K2InI5 (C2)

This crystal was modelled from K2SbBr5 (C2) by replacing Sb by In, then replacing Br by I.

How was it computed?
HSE06: hybrid DFT (our DFT code), gave the structure
r2SCAN: meta-GGA DFT (our DFT code), relaxed for itself
CAM-B3LYP+SOC: hybrid DFT (our DFT code), relaxed for itself

Computing times, on virtual CPUs of a shared AMD EPYC server
Method | k-points | One run
HSE06 (our DFT code) | 5×5×4 | 3.1 min on 6 CPUs
r2SCAN (our DFT code) | 5×5×4 | 3.5 min on 1 CPU
r2SCAN+D4 (our DFT code) | 5×5×4 | 1.7 min on 1 CPU
mBEEF (VASP) | 5×5×4 | not given
CAM-B3LYP+SOC (our DFT code) | 3×3×2 | 5.2 min on 16 CPUs
One run is the wall time to compute the 8-atom cell from scratch, at fixed geometry with those k-points, plus any analysis of its bands, orbitals and charges, which differs between methods. Semilocal runs correct the energies, forces and stresses of CAM-B3LYP+SOC (our DFT code) for a coarse k-mesh, and a single run's time leaves them out.

The formation energy's elemental references include the I2 molecule. CAM-B3LYP is a long-range-corrected hybrid that was made for molecules, and leaves out a solid's screening. CAM-B3LYP typically makes a semiconductor's gap 2.5 eV too wide.

Where are the atoms?
The crystal is monoclinic (C2). Its primitive cell in extended XYZ format, in Å:
8
Lattice="7.6492 -3.6456 0.2046 7.6492 3.6456 0.2046 -5.3106 0 7.2539" pbc="T T T"
K -0.683 0.29 5.689
K 10.671 0.29 1.974
I 7.649 -0.484 0.205
I 6.467 2.874 2.428
I 3.521 2.874 5.235
I 2.649 0.278 1.407
I 7.339 0.278 6.256
In 7.649 -3.24 0.205

K has 6 I at 3.57 to 3.69 Å; In has 5 I at 2.76 to 3.00 Å.

What is known of its stability?
At 0 K, HSE06 finds no imaginary vibration at the zone centre, though PBEsol in our DFT code finds a vibration that is very soft or unstable.

What does the calculation predict?
Band gap (eV): HSE06 gives 2.88, r2SCAN gives 2.27, CAM-B3LYP+SOC gives 5.29
Formation energy (eV/atom): HSE06 gives −1.196, r2SCAN gives −1.299
Volume per atom (Å³): HSE06 gives 51.56, r2SCAN gives 50.31, CAM-B3LYP+SOC gives 52.68
Bulk modulus (GPa): CAM-B3LYP+SOC gives 6
Harmonic-mean electron mass (m_e): r2SCAN gives 0.559
Harmonic-mean hole mass (m_e): r2SCAN gives 1.95

In HSE06 the gap is indirect.